Relaxed structures: Ag2TaNbO6

In Ag2TaNbO6, every Ta atom was replaced by V, Sb or Bi. Each began in the structure of Ag2TaNbO6, and the atoms and the lattice relaxed within its symmetry.

Ag2BiNbO6 (R-3), relaxed in PBE (GPAW) (doubtful):
{"group": "R-3", "cell": {"a": 5.66, "c": 14.231}, "sites": [["Ag", "6c", 0, 0, 0.2488], ["Bi", "3b", 0, 0, 0.5], ["Nb", "3a", 0, 0, 0], ["O", "18f", 0.0134, 0.5962, 0.7469]]}
